Ag3Na5O4 (I4/mmm)

This crystal was built from In3Cu5O4 (C2/m; itself made from Cu2O by substitution) by replacing Cu by Na, then replacing In by Ag.

The geometry is from PBE (VASP, 520 eV cutoff) under symmetry constraints. Values from the machine-learned potential MACE-MPA-0 follow a separate relaxation.

Computing times, on virtual CPUs of a shared server
Method | k-points | One run
PBE (VASP) | 6×6×6 | 3.6 min on 2 CPUs
MACE-MPA-0 | n/a | under 1 s on 1 CPU
One run is the wall time to compute the 12-atom cell from scratch, at fixed geometry with those k-points, plus any analysis of its bands, orbitals and charges, which differs between methods.

The crystal is tetragonal (I4/mmm). Its primitive cell in JSON:
{"lattice_angstrom": [[5.2667, -3.441, -1.2125], [5.2667, 3.441, -1.2125], [-5.0726, 0.0, 6.6135]], "species": ["O", "O", "O", "O", "Na", "Na", "Na", "Na", "Na", "Ag", "Ag", "Ag"], "fractional": [[0.5, 0.5, 0.25], [0.0, 0.0, 0.2445], [0.0, 0.0, 0.7555], [0.5, 0.5, 0.75], [0.5, 0.0, 0.0], [0.0, 0.5, 0.0], [0.0, 0.5, 0.5], [0.0, 0.0, 0.5], [0.5, 0.0, 0.5], [0.5, 0.5, 0.0], [0.5, 0.5, 0.5], [0.0, 0.0, 0.0]]}

At 0 K, MACE-MPA-0 finds no imaginary vibration in a supercell of 48 atoms.

Property | PBE | MACE-MPA-0
Band gap (eV) | 0.40 | n/a
Formation energy (eV/atom) | −0.846 | −0.928
Volume per atom (Å³) | 16.45 | 16.90
Bulk modulus (GPa) | n/a | 41
Harmonic-mean electron mass (m_e) | 0.723 | n/a

In PBE the gap is nearly direct; the valence edge is mainly O p and Ag d.